Relaxed structures from a DFT study of interstitial Ta in As2Se3 (P21/c)

They can include metastable forms and reference structures, such as a clean host or a free molecule. Learned potentials proposed many of the starting structures, and made any amorphous part.

A periodic cell (As24Se36Ta, charge +3), relaxed in r2SCAN+rVV10:
61
Lattice="0 9.9959 0 0.1042 0 12.0943 12.9675 0 0.0064" pbc="T T T"
As 7.966 6.748 0.111
As 12.445 6.777 0.075
As 3.454 6.881 0.16
Ta 2.818 9.553 0.333
Se 8.633 8.777 1.193
Se 0.308 8.797 1.266
Se 4.959 9.53 1.38
Se 2.108 1.803 1.497
Se 10.56 1.905 1.485
Se 6.309 2.403 1.478
Se 2.091 5.643 1.73
Se 6.258 6.01 1.723
Se 10.981 5.983 1.819
As 1.78 7.678 2.928
As 10.222 8.045 2.853
As 6.185 7.989 3.016
As 9.264 2.984 3.22
As 0.284 2.853 3.331
As 4.817 3.149 3.277
Se 12.891 0.679 4.301
Se 8.617 0.923 4.266
Se 4.309 0.99 4.261
Se 8.886 6.915 4.539
Se 0.242 6.962 4.643
Se 4.603 7.057 4.572
Se 11.059 3.688 4.782
Se 1.907 3.764 4.859
Se 6.468 3.887 4.879
As 2.7 1.739 5.9
As 7.074 1.837 5.939
As 11.423 1.617 6.006
As 1.675 8.199 6.208
As 10.264 8.166 6.171
As 5.977 8.326 6.184
Se 10.867 6.115 7.24
Se 2.436 6.158 7.228
Se 6.455 6.238 7.286
Se 4.039 2.986 7.528
Se 8.519 3.022 7.543
Se 12.838 2.886 7.577
Se 0.076 9.033 7.841
Se 4.431 9.198 7.839
Se 8.754 9.063 7.865
As 4.05 7.021 8.801
As 12.449 6.921 8.869
As 8.128 6.987 8.915
As 2.53 1.963 9.123
As 7.154 1.939 9.232
As 11.457 1.852 9.297
Se 6.338 4.011 10.215
Se 2.1 4.013 10.274
Se 11.1 3.965 10.386
Se 2.268 7.95 10.458
Se 6.762 8.046 10.612
Se 11.083 7.956 10.619
Se 4.255 1.02 10.748
Se 0.106 0.982 10.947
Se 8.686 1.206 10.932
As 4.857 3.226 11.949
As 0.659 3.063 11.994
As 9.381 3.24 11.979

A periodic cell (As24Se36Ta, charge +3, net moment 2 μB), relaxed in r2SCAN+rVV10 with forces of up to 0.11 eV/Å left:
61
Lattice="0 9.9959 0 0.1042 0 12.0943 12.9675 0 0.0064" pbc="T T T"
As 8.078 6.792 0.135
As 3.766 6.705 0.196
As 12.453 6.715 0.151
Se 8.764 8.831 1.183
Se 4.11 8.916 1.194
Se 0.223 8.794 1.32
Se 6.251 2.047 1.43
Se 2.046 2.151 1.417
Se 10.6 1.974 1.46
Se 6.435 5.999 1.82
Se 2.339 5.82 1.922
Se 10.947 5.915 1.866
As 10.276 8.015 2.864
As 1.768 7.891 3.034
As 0.402 2.957 3.223
As 9.188 2.986 3.17
As 4.882 3.054 3.202
As 6.532 7.897 3.238
Se 12.913 0.8 4.181
Se 4.304 0.927 4.173
Se 8.594 0.89 4.206
Se 8.758 6.942 4.513
Se 0.265 6.922 4.657
Se 4.81 7.047 4.667
Se 10.817 3.746 4.813
Se 1.982 3.783 4.835
Se 6.463 3.834 4.864
As 2.75 1.746 5.839
As 11.376 1.666 5.873
As 7.09 1.784 5.909
As 1.641 8.237 6.207
As 10.259 8.229 6.244
As 6.034 8.377 6.342
Se 10.801 6.124 7.242
Se 2.441 6.207 7.193
Se 6.597 6.261 7.325
Se 4.132 3.049 7.415
Se 12.775 2.931 7.465
Se 8.529 2.98 7.516
Se 12.999 9.01 7.871
Se 4.419 9.198 7.942
Se 8.82 9.089 7.968
As 12.455 6.874 8.863
As 3.973 7.025 8.855
As 8.201 6.976 8.991
As 2.622 2.141 9.053
As 11.44 1.891 9.182
As 7.131 1.954 9.218
Se 6.447 4.048 10.229
Se 2.115 4.226 10.163
Se 10.993 3.98 10.262
Se 2.29 7.819 10.607
Se 4.191 1.228 10.727
Se 11.158 7.923 10.654
Se 6.788 8.038 10.675
Se 8.679 1.19 10.905
Se 0.143 1.216 10.993
As 0.642 3.418 11.899
As 9.35 3.22 11.951
As 4.957 3.277 11.96
Ta 2.322 9.965 12.075

A periodic cell (As24Se36Ta, charge +1), relaxed in r2SCAN+rVV10 with forces of up to 0.19 eV/Å left:
61
Lattice="0 9.9959 0 0.1042 0 12.0943 12.9675 0 0.0064" pbc="T T T"
As 12.152 6.233 0.041
As 3.825 6.804 0.014
As 7.989 6.793 0.152
Se 8.668 8.845 1.201
Se 0.474 9.063 1.241
Se 2.005 2.106 1.369
Se 6.345 2.07 1.415
Se 10.655 2.068 1.436
Se 4.13 8.825 1.361
Se 2.521 5.544 1.699
Se 6.466 5.953 1.866
Se 10.891 5.964 2.068
Ta 0.539 6.838 2.219
As 5.944 8.036 2.94
As 2.102 8.872 2.913
As 10.169 8.229 2.95
As 0.596 3.037 3.115
As 9.21 3.075 3.142
As 4.962 3.063 3.168
Se 12.828 0.939 4.098
Se 8.599 0.956 4.134
Se 4.506 0.94 4.198
Se 8.8 7.128 4.619
Se 12.905 6.799 4.708
Se 4.601 7.028 4.655
Se 2.161 3.746 4.805
Se 6.512 3.88 4.848
Se 10.723 3.87 4.851
As 2.837 1.697 5.832
As 11.385 1.791 5.842
As 7.132 1.822 5.894
As 1.513 8.119 6.075
As 10.256 8.243 6.289
As 6.006 8.278 6.253
Se 2.252 6.122 7.17
Se 6.655 6.21 7.294
Se 12.855 2.894 7.441
Se 10.669 6.171 7.417
Se 4.183 2.927 7.459
Se 8.556 3.01 7.503
Se 0.076 8.994 7.866
Se 4.395 9.072 7.888
Se 8.725 9.152 7.966
As 3.824 6.925 8.815
As 12.429 6.917 8.944
As 8.183 7.027 8.981
As 11.464 1.804 9.132
As 2.796 1.902 9.193
As 7.146 1.981 9.208
Se 10.931 3.95 10.106
Se 2.206 4.039 10.134
Se 6.526 4.093 10.187
Se 2.409 7.902 10.589
Se 6.679 8.038 10.704
Se 13.03 1.107 10.83
Se 11.25 8.005 10.785
Se 4.384 1.188 10.886
Se 8.695 1.213 10.901
As 0.655 3.206 11.825
As 5.013 3.256 11.908
As 9.402 3.271 11.876

A periodic cell (As24Se36Ta, charge -1), relaxed in r2SCAN+rVV10 with forces of up to 0.15 eV/Å left:
61
Lattice="0 9.9959 0 0.1042 0 12.0943 12.9675 0 0.0064" pbc="T T T"
As 8.227 6.904 0.036
As 12.319 6.812 0.059
Ta 2.734 7.426 0.943
Se 4.733 8.926 1.034
Se 0.358 8.687 1.129
Se 8.732 8.983 1.141
Se 10.48 2.107 1.439
Se 6.186 2.284 1.403
As 4.175 5.436 1.401
Se 1.959 1.759 1.466
Se 1.641 5.285 1.574
Se 10.829 6.027 1.831
Se 6.83 6.081 1.907
As 10.304 8.148 2.824
As 6.198 8.243 2.811
As 4.669 3.095 3.129
As 0.557 2.856 3.163
As 9.147 3.163 3.18
As 2.408 8.375 3.403
Se 8.479 1.085 4.195
Se 12.859 0.808 4.274
Se 4.471 0.894 4.288
Se 4.461 7.149 4.33
Se 0.76 7.02 4.532
Se 8.893 7.148 4.529
Se 6.264 4.029 4.744
Se 2.088 3.705 4.847
Se 10.817 3.876 4.784
As 2.8 1.656 5.876
As 11.356 1.822 5.898
As 6.926 2.008 5.864
As 10.336 8.334 6.141
As 5.849 8.402 6.2
As 1.726 8.236 6.394
Se 10.921 6.246 7.149
Se 6.585 6.306 7.122
Se 2.342 6.174 7.44
Se 4.082 2.947 7.502
Se 12.801 2.98 7.511
Se 8.389 3.19 7.475
Se 8.803 9.18 7.83
Se 12.965 9.124 7.881
Se 4.452 9.095 8.005
As 8.196 7.039 8.784
As 12.378 7.044 8.909
As 3.895 6.978 9.136
As 2.727 1.794 9.188
As 11.379 1.983 9.226
As 6.968 2.144 9.174
Se 2.123 3.897 10.228
Se 6.303 4.223 10.201
Se 10.88 4.116 10.257
Se 6.824 8.013 10.563
Se 2.321 8.069 10.623
Se 10.925 8.055 10.585
Se 4.374 1.021 10.75
Se 8.537 1.323 10.837
Se 12.87 1.013 10.864
As 4.747 3.218 11.829
As 9.246 3.347 11.896
As 0.652 3.032 11.963

A periodic cell (As24Se36Ta, charge -3), relaxed in r2SCAN+rVV10 with forces of up to 0.16 eV/Å left:
61
Lattice="0 9.9959 0 0.1042 0 12.0943 12.9675 0 0.0064" pbc="T T T"
As 8.263 6.927 0.044
Ta 2.679 7.499 1.006
Se 0.315 8.563 1.124
Se 8.931 8.971 1.121
Se 4.677 8.967 1.175
Se 1.909 1.81 1.449
Se 10.466 2.147 1.442
Se 6.135 2.38 1.434
As 4.162 5.433 1.508
Se 1.692 5.278 1.641
Se 10.848 5.954 1.715
Se 6.937 6.077 1.881
As 10.462 8.088 2.802
As 6.249 8.172 2.9
As 0.521 2.873 3.168
As 4.644 3.178 3.182
As 9.108 3.165 3.192
As 2.204 8.519 3.288
Se 8.478 1.051 4.176
Se 12.859 0.786 4.257
Se 4.422 0.872 4.298
Se 4.807 7.034 4.46
Se 0.548 7.119 4.479
Se 9.001 7.083 4.481
Se 10.764 3.882 4.806
Se 6.273 4.007 4.834
Se 2.036 3.703 4.875
As 2.796 1.638 5.89
As 11.332 1.803 5.867
As 6.922 1.936 5.863
As 10.397 8.286 6.109
As 1.725 8.261 6.227
As 5.994 8.319 6.186
Se 10.952 6.219 7.143
Se 6.657 6.274 7.228
Se 2.365 6.233 7.355
Se 4.075 2.945 7.515
Se 12.758 2.931 7.52
Se 8.365 3.106 7.509
Se 8.846 9.163 7.8
Se 12.996 9.175 7.816
Se 4.478 9.127 7.937
As 8.244 7.064 8.856
As 12.441 7.09 8.852
As 3.87 7.052 9.103
As 2.761 1.753 9.222
As 11.348 1.901 9.237
As 6.878 2.127 9.222
Se 2.093 3.914 10.19
Se 10.807 4.068 10.201
Se 6.266 4.249 10.23
Se 10.942 8.081 10.475
Se 6.831 8.044 10.593
Se 2.27 8.058 10.615
Se 4.387 1.005 10.759
Se 12.842 1.055 10.915
Se 8.458 1.312 10.889
As 4.673 3.345 11.894
As 9.207 3.357 11.885
As 0.637 3.134 11.959
As 12.356 6.752 11.991

A periodic cell (As24Se36Ta, charge +5), relaxed in r2SCAN+rVV10:
61
Lattice="0 9.9959 0 0.1042 0 12.0943 12.9675 0 0.0064" pbc="T T T"
As 8.147 6.778 0.122
As 12.473 6.823 0.137
Ta 2.298 9.939 0.064
As 3.611 7.009 0.159
Se 8.808 8.819 1.204
Se 2.015 2.049 1.401
Se 6.262 1.991 1.431
Se 0.179 8.859 1.373
Se 4.119 9.073 1.392
Se 10.588 1.934 1.469
Se 2.29 5.843 1.826
Se 10.995 5.924 1.841
Se 6.514 5.963 1.776
As 10.318 8.004 2.879
As 1.713 7.821 3.078
As 4.876 3.012 3.195
As 9.207 2.953 3.169
As 6.637 7.83 3.209
As 0.172 2.987 3.346
Se 4.284 0.91 4.212
Se 12.862 0.762 4.253
Se 8.649 0.887 4.252
Se 8.798 6.879 4.508
Se 4.827 7.039 4.58
Se 0.236 6.889 4.7
Se 10.981 3.714 4.762
Se 1.906 3.796 4.806
Se 6.451 3.809 4.851
As 2.657 1.744 5.816
As 7.111 1.787 5.93
As 11.388 1.637 5.977
As 1.695 8.201 6.207
As 10.212 8.222 6.231
As 6.029 8.404 6.221
Se 10.788 6.135 7.25
Se 2.536 6.156 7.168
Se 4.068 3.011 7.402
Se 6.412 6.273 7.379
Se 8.534 3.019 7.517
Se 12.806 2.961 7.502
Se 4.442 9.211 7.836
Se 0.112 8.999 7.872
Se 8.742 9.083 7.933
As 4.216 6.961 8.685
As 12.436 6.88 8.861
As 2.527 2.168 9.033
As 8.157 7.002 9.007
As 7.18 1.94 9.22
As 11.431 1.929 9.205
Se 6.444 4.015 10.249
Se 2.115 4.231 10.195
Se 11.078 4.006 10.345
Se 2.196 8.046 10.525
Se 11.144 7.977 10.634
Se 4.191 1.169 10.663
Se 6.825 8.066 10.713
Se 8.752 1.192 10.888
Se 0.108 1.183 10.993
As 4.948 3.164 11.942
As 0.594 3.367 11.876
As 9.361 3.219 11.971

A periodic cell (As24Se36Ta, charge -2, net moment 1 μB), relaxed in r2SCAN+rVV10 with forces of up to 0.17 eV/Å left:
61
Lattice="0 9.9959 0 0.1042 0 12.0943 12.9675 0 0.0064" pbc="T T T"
As 8.257 6.908 0.076
Ta 2.725 7.464 0.927
Se 0.343 8.625 1.089
Se 4.71 8.959 1.108
Se 8.961 8.967 1.102
Se 1.843 1.772 1.449
Se 10.471 2.111 1.444
As 4.164 5.473 1.44
Se 6.134 2.304 1.451
Se 1.685 5.286 1.61
Se 10.872 5.93 1.772
Se 6.897 6.129 1.947
As 10.455 8.07 2.794
As 6.192 8.251 2.914
As 0.488 2.883 3.17
As 4.676 3.114 3.212
As 9.103 3.151 3.175
As 2.142 8.517 3.22
Se 8.474 1.056 4.196
Se 12.797 0.816 4.274
Se 4.381 0.9 4.28
Se 0.615 7.089 4.479
Se 8.974 7.133 4.498
Se 4.67 7.161 4.452
Se 10.739 3.889 4.797
Se 6.299 4.005 4.818
Se 2.01 3.721 4.866
As 2.749 1.671 5.892
As 11.293 1.832 5.898
As 6.945 1.961 5.89
As 10.407 8.317 6.116
As 6.001 8.329 6.194
As 1.745 8.275 6.257
Se 11.003 6.24 7.115
Se 6.685 6.264 7.191
Se 2.392 6.223 7.329
Se 4.052 2.943 7.515
Se 12.736 2.975 7.527
Se 8.369 3.124 7.529
Se 8.889 9.147 7.836
Se 0.087 9.154 7.834
Se 4.516 9.114 7.946
As 8.278 7.031 8.848
As 12.482 7.051 8.858
As 3.889 7.035 9.082
As 2.729 1.763 9.22
As 11.313 1.96 9.229
As 6.896 2.098 9.226
Se 2.103 3.904 10.206
Se 10.764 4.102 10.23
Se 6.269 4.204 10.239
Se 10.99 8.026 10.5
Se 6.874 8.032 10.579
Se 2.293 8.081 10.592
Se 4.348 1.003 10.774
Se 12.809 1.059 10.879
Se 8.479 1.279 10.878
As 4.69 3.272 11.893
As 9.193 3.322 11.909
As 0.616 3.114 11.954
As 12.428 6.727 12.057

A periodic cell (As24Se36Ta, net moment 1 μB), relaxed in r2SCAN+rVV10:
61
Lattice="0 9.9959 0 0.1042 0 12.0943 12.9675 0 0.0064" pbc="T T T"
As 3.864 6.853 0.007
As 12.18 6.211 0.057
As 8.015 6.812 0.122
Se 8.694 8.848 1.204
Se 4.132 8.828 1.343
Se 0.473 9.044 1.26
Se 1.99 2.087 1.388
Se 6.327 2.076 1.415
Se 10.655 2.055 1.445
Se 2.438 5.484 1.64
Se 6.481 5.97 1.834
Se 10.86 5.933 2.048
Ta 0.523 6.794 2.26
As 5.946 8.052 2.902
As 10.202 8.202 2.941
As 2.078 8.777 2.955
As 0.585 3.058 3.118
As 9.214 3.071 3.149
As 4.947 3.083 3.165
Se 12.862 0.929 4.161
Se 4.466 0.962 4.188
Se 8.598 0.959 4.152
Se 4.617 7.042 4.635
Se 8.809 7.135 4.615
Se 12.864 6.797 4.736
Se 2.17 3.77 4.789
Se 6.508 3.89 4.845
Se 10.729 3.855 4.857
As 2.809 1.712 5.836
As 7.117 1.831 5.898
As 11.398 1.775 5.861
As 1.484 8.111 6.063
As 6.011 8.294 6.233
As 10.298 8.23 6.271
Se 2.256 6.123 7.17
Se 6.683 6.241 7.281
Se 10.692 6.166 7.419
Se 4.169 2.939 7.462
Se 12.853 2.905 7.463
Se 8.542 3.017 7.509
Se 13.026 9.008 7.884
Se 4.392 9.091 7.853
Se 8.77 9.165 7.945
As 3.808 6.952 8.816
As 12.439 6.93 8.96
As 8.227 7.052 8.968
As 11.467 1.798 9.147
As 2.789 1.902 9.193
As 7.137 1.986 9.214
Se 10.93 3.949 10.121
Se 2.2 4.035 10.144
Se 6.515 4.099 10.191
Se 2.413 7.918 10.582
Se 6.726 8.062 10.666
Se 13.028 1.09 10.839
Se 11.246 7.99 10.8
Se 4.378 1.171 10.878
Se 8.689 1.208 10.903
As 0.655 3.191 11.843
As 4.99 3.247 11.9
As 9.405 3.266 11.883

A periodic cell (As24Se36Ta, charge +2, net moment 1 μB), relaxed in r2SCAN+rVV10:
61
Lattice="0 9.9959 0 0.1042 0 12.0943 12.9675 0 0.0064" pbc="T T T"
Ta 2.313 9.874 0.016
As 8.006 6.825 0.143
As 12.433 6.645 0.153
As 4.028 6.283 0.262
Se 4.229 8.839 1.124
Se 8.702 8.847 1.191
Se 0.296 8.737 1.326
Se 2.136 2.095 1.442
Se 6.199 2.365 1.405
Se 10.558 1.969 1.468
Se 10.913 5.955 1.888
Se 6.321 6.123 1.853
Se 2.469 5.68 1.966
As 10.255 8.08 2.877
As 1.888 7.849 2.983
As 5.974 8.237 2.965
As 0.396 2.878 3.215
As 9.191 3.027 3.19
As 4.862 3.192 3.242
Se 12.892 0.722 4.176
Se 8.576 0.934 4.213
Se 4.333 1.015 4.152
Se 0.349 6.948 4.629
Se 4.655 7.125 4.642
Se 8.823 7.051 4.556
Se 10.871 3.721 4.816
Se 1.912 3.737 4.87
Se 6.501 3.909 4.888
As 2.73 1.696 5.835
As 11.375 1.622 5.87
As 7.072 1.838 5.917
As 1.714 8.221 6.228
As 10.294 8.196 6.201
As 6.034 8.371 6.269
Se 2.471 6.191 7.245
Se 10.882 6.133 7.251
Se 6.63 6.265 7.257
Se 4.063 2.975 7.442
Se 12.759 2.886 7.481
Se 8.513 2.99 7.56
Se 0.111 9.017 7.881
Se 8.828 9.098 7.925
Se 4.495 9.192 7.951
As 12.512 6.896 8.884
As 4.015 7.034 8.904
As 8.204 6.995 8.94
As 2.533 2.001 9.051
As 11.463 1.834 9.209
As 7.041 2.042 9.255
Se 2.08 4.138 10.144
Se 6.404 4.2 10.199
Se 11.087 3.929 10.301
Se 6.775 8.058 10.631
Se 4.095 1.089 10.658
Se 2.385 7.707 10.704
Se 11.165 7.902 10.674
Se 8.595 1.26 10.926
Se 0.195 1.102 11.033
As 0.677 3.327 11.926
As 4.803 3.519 11.882
As 9.367 3.263 11.956

A periodic cell (As24Se36Ta, charge +2, net moment 3 μB), relaxed in r2SCAN+rVV10:
61
Lattice="0 9.9959 0 0.1042 0 12.0943 12.9675 0 0.0064" pbc="T T T"
Ta 2.161 9.99 0
As 3.804 6.582 0.196
As 12.441 6.697 0.176
As 8.038 6.773 0.169
Se 4.335 8.836 1.002
Se 8.708 8.813 1.204
Se 6.25 2.071 1.423
Se 0.233 8.778 1.353
Se 10.581 1.988 1.47
Se 2.08 2.175 1.452
Se 6.385 6.03 1.84
Se 10.947 5.946 1.908
Se 2.361 5.8 1.955
As 5.901 8.122 2.929
As 10.257 8.06 2.892
As 1.815 7.91 3.027
As 0.38 2.954 3.235
As 9.205 3.041 3.184
As 4.876 3.08 3.187
Se 12.905 0.786 4.181
Se 8.598 0.935 4.187
Se 4.286 0.95 4.157
Se 8.87 7.014 4.59
Se 4.59 7.057 4.64
Se 0.323 6.975 4.674
Se 6.46 3.848 4.847
Se 10.859 3.764 4.828
Se 1.964 3.782 4.851
As 2.717 1.733 5.839
As 11.395 1.672 5.89
As 7.095 1.799 5.9
As 10.306 8.203 6.203
As 5.999 8.322 6.222
As 1.714 8.245 6.26
Se 2.465 6.197 7.252
Se 6.563 6.237 7.279
Se 10.925 6.153 7.264
Se 4.104 3.002 7.428
Se 12.814 2.931 7.469
Se 8.522 2.989 7.516
Se 0.148 9.03 7.945
Se 8.804 9.067 7.918
Se 4.482 9.192 7.931
As 12.519 6.904 8.922
As 4.043 7.025 8.874
As 8.197 6.968 8.933
As 2.617 2.062 9.077
As 7.138 1.935 9.21
As 11.5 1.872 9.18
Se 6.434 4.039 10.203
Se 2.075 4.171 10.151
Se 11.019 3.963 10.269
Se 6.809 8.018 10.641
Se 4.203 1.198 10.749
Se 2.354 7.796 10.659
Se 11.151 7.919 10.687
Se 8.688 1.198 10.902
Se 13.06 1.143 11.119
As 9.36 3.237 11.939
As 4.947 3.284 11.938
As 0.64 3.396 11.919

A periodic cell (As24Se36Ta, charge +4, net moment 1 μB), relaxed in r2SCAN+rVV10:
61
Lattice="0 9.9959 0 0.1042 0 12.0943 12.9675 0 0.0064" pbc="T T T"
As 8.137 6.744 0.134
As 12.455 6.739 0.129
Ta 2.27 9.909 0.061
As 3.63 6.945 0.18
Se 8.803 8.786 1.203
Se 0.188 8.804 1.338
Se 4.145 9.034 1.34
Se 6.247 1.992 1.435
Se 2.027 2.101 1.441
Se 10.599 1.905 1.484
Se 6.498 5.952 1.8
Se 2.292 5.816 1.854
Se 10.989 5.898 1.858
As 10.31 7.982 2.887
As 1.717 7.817 3.067
As 9.188 2.931 3.183
As 4.897 3.019 3.217
As 6.619 7.819 3.244
As 0.307 2.904 3.254
Se 12.884 0.736 4.224
Se 8.612 0.843 4.241
Se 4.309 0.909 4.22
Se 8.791 6.866 4.522
Se 4.834 7.017 4.626
Se 0.233 6.877 4.686
Se 10.849 3.7 4.804
Se 1.94 3.771 4.799
Se 6.484 3.797 4.872
As 2.698 1.744 5.835
As 11.369 1.629 5.915
As 7.107 1.755 5.936
As 1.654 8.203 6.207
As 10.222 8.203 6.243
As 6.043 8.366 6.289
Se 10.804 6.105 7.24
Se 2.491 6.175 7.185
Se 4.09 3.028 7.421
Se 6.479 6.246 7.369
Se 12.776 2.942 7.471
Se 8.536 2.961 7.545
Se 0.07 8.981 7.879
Se 4.434 9.222 7.873
Se 8.776 9.045 7.968
As 4.079 7.026 8.773
As 12.431 6.851 8.867
As 8.167 6.939 8.999
As 2.557 2.159 9.051
As 7.156 1.899 9.236
As 11.424 1.908 9.176
Se 6.461 3.996 10.247
Se 2.086 4.222 10.195
Se 11.057 3.971 10.338
Se 2.221 7.94 10.525
Se 11.136 7.933 10.645
Se 4.16 1.205 10.725
Se 6.822 8.011 10.708
Se 8.736 1.149 10.9
Se 0.117 1.157 10.984
As 0.582 3.341 11.881
As 4.964 3.23 11.969
As 9.361 3.169 11.984

A periodic cell (As24Se36Ta, charge +3), relaxed in r2SCAN+rVV10:
61
Lattice="0 9.9959 0 0.1042 0 12.0943 12.9675 0 0.0064" pbc="T T T"
Ta 2.301 9.916 0.041
As 12.409 6.687 0.122
As 8.059 6.78 0.127
As 3.717 6.905 0.23
Se 8.741 8.814 1.192
Se 0.246 8.8 1.289
Se 4.2 9.046 1.305
Se 2.083 2.109 1.423
Se 6.265 2.086 1.406
Se 10.599 1.943 1.473
Se 6.402 6 1.79
Se 2.333 5.825 1.89
Se 10.941 5.928 1.868
As 10.267 8.032 2.87
As 1.741 7.859 3.044
As 0.395 2.9 3.194
As 9.18 2.978 3.171
As 4.925 3.074 3.201
As 6.581 7.863 3.277
Se 12.884 0.761 4.176
Se 8.596 0.876 4.209
Se 4.367 0.952 4.2
Se 8.765 6.918 4.514
Se 0.227 6.906 4.641
Se 4.828 7.027 4.676
Se 10.795 3.732 4.816
Se 1.979 3.766 4.79
Se 6.511 3.837 4.866
As 2.747 1.747 5.825
As 11.372 1.657 5.87
As 7.109 1.784 5.921
As 1.609 8.218 6.198
As 10.252 8.24 6.247
As 6.047 8.375 6.332
Se 10.777 6.122 7.241
Se 2.41 6.202 7.198
Se 6.611 6.264 7.323
Se 12.785 2.94 7.443
Se 4.102 3.039 7.428
Se 8.546 2.976 7.537
Se 12.962 9.001 7.862
Se 4.414 9.213 7.911
Se 8.824 9.099 7.975
As 3.961 7.054 8.826
As 12.405 6.871 8.874
As 8.205 6.979 8.991
As 2.581 2.124 9.053
As 7.146 1.933 9.228
As 11.451 1.906 9.152
Se 6.471 4.049 10.213
Se 2.074 4.207 10.156
Se 11.118 3.98 10.336
Se 2.234 7.89 10.579
Se 11.122 7.939 10.658
Se 6.789 8.05 10.668
Se 4.146 1.23 10.759
Se 8.728 1.197 10.895
Se 0.122 1.13 10.963
As 0.589 3.322 11.85
As 9.385 3.215 11.965
As 4.989 3.376 11.968

A periodic cell (As24Se36Ta, charge -2, net moment 1 μB), relaxed in r2SCAN+rVV10 with forces of up to 0.22 eV/Å left:
61
Lattice="0 9.9959 0 0.1042 0 12.0943 12.9675 0 0.0064" pbc="T T T"
As 8.095 6.859 0.139
As 4.037 6.733 0.207
As 12.494 6.65 0.204
Se 0.252 8.692 1.214
Se 8.845 8.932 1.224
Se 4.404 8.986 1.312
Se 1.899 1.972 1.496
Se 6.421 1.981 1.538
Se 10.626 1.987 1.522
Se 2.464 5.79 1.862
Se 10.887 5.922 1.879
Se 6.624 6.068 1.898
As 1.839 7.891 2.878
As 10.366 8.077 2.87
As 6.02 8.209 2.884
As 4.842 3.027 3.061
As 0.468 2.953 3.23
As 9.206 2.976 3.218
Se 4.277 0.909 4.146
Se 12.818 0.836 4.24
Se 8.62 0.892 4.271
Se 0.402 6.875 4.595
Se 8.956 7.035 4.576
Se 4.666 7.067 4.585
Se 6.362 3.829 4.796
Se 2.039 3.706 4.904
Se 10.742 3.786 4.919
As 2.763 1.641 5.882
As 11.285 1.694 5.934
As 7.014 1.797 5.894
As 1.839 8.053 6.232
As 10.409 8.154 6.207
As 5.98 8.341 6.211
Se 6.686 6.273 7.235
Se 2.528 6.008 7.284
Se 10.978 6.087 7.282
Se 12.739 2.839 7.566
Se 4.036 2.855 7.624
Se 8.232 2.995 7.605
Se 8.912 9.143 7.836
Se 4.38 9.157 7.817
Se 0.27 8.928 7.903
As 12.613 6.823 8.907
As 4.121 6.891 8.938
As 8.223 7.075 8.925
As 6.817 1.516 9.021
As 2.526 1.751 9.194
As 11.29 1.888 9.275
Se 1.846 3.887 10.152
Se 10.87 4.05 10.296
Se 7.036 4.722 10.534
As 4.458 4.555 10.599
Se 11.241 7.851 10.642
Se 6.831 8.164 10.632
Se 2.592 7.699 10.661
Se 3.998 1.041 10.974
Se 12.796 1.021 10.975
Se 8.267 1.29 10.966
Ta 5.938 2.587 11.231
As 0.488 3.08 12.03
As 9.392 3.384 12.066

A periodic cell (As24Se36Ta, charge -3), relaxed in r2SCAN+rVV10:
61
Lattice="0 9.9959 0 0.1042 0 12.0943 12.9675 0 0.0064" pbc="T T T"
As 8.08 6.658 0.116
As 3.752 6.64 0.243
As 12.597 6.684 0.323
Se 8.639 8.743 1.165
Se 0.439 8.781 1.2
Se 4.341 8.701 1.303
Se 6.313 2.015 1.351
Se 1.793 2.053 1.476
Se 10.522 2.064 1.48
Se 6.553 5.755 1.816
Se 10.983 5.971 1.996
Se 2.375 5.657 2.062
As 6.077 7.879 2.816
As 10.213 8.074 2.907
As 0.317 3.355 2.958
As 4.955 2.847 3.197
As 9.037 3.092 3.159
As 1.911 8.828 3.175
Se 12.7 1.266 4.069
Se 4.835 0.615 4.22
Se 8.64 0.909 4.168
Ta 2.419 6.6 4.533
Se 4.91 6.682 4.6
Se 8.838 7.023 4.565
Se 6.488 3.768 4.783
Se 1.647 4.169 4.812
Se 0.257 7.936 4.764
Se 10.512 4.013 4.855
As 2.822 1.116 5.428
As 7.144 1.65 5.931
As 11.268 1.958 5.854
As 6.611 8.368 6.315
As 10.339 8.518 6.321
As 2.393 8.746 6.325
Se 2.466 5.861 7.103
Se 3.964 2.386 7.285
Se 6.878 6.071 7.327
Se 10.84 6.353 7.261
Se 8.493 3.033 7.496
Se 12.762 3.031 7.482
Se 8.455 9.293 7.697
Se 4.622 8.896 7.785
Se 12.258 9.425 7.926
As 4.06 6.691 8.759
As 12.457 7.255 8.872
As 2.648 1.629 9.147
As 8.303 6.649 9.06
As 7.109 1.986 9.184
As 11.317 2.015 9.195
Se 2.199 3.838 10.053
Se 6.406 4.058 10.21
Se 10.861 4.158 10.293
Se 2.554 7.706 10.499
Se 6.764 7.77 10.626
Se 4.278 0.967 10.849
Se 12.837 1.126 10.869
Se 8.69 1.21 10.864
Se 11.175 7.84 10.876
As 0.63 3.19 11.818
As 4.868 3.075 11.867
As 9.287 3.277 11.922
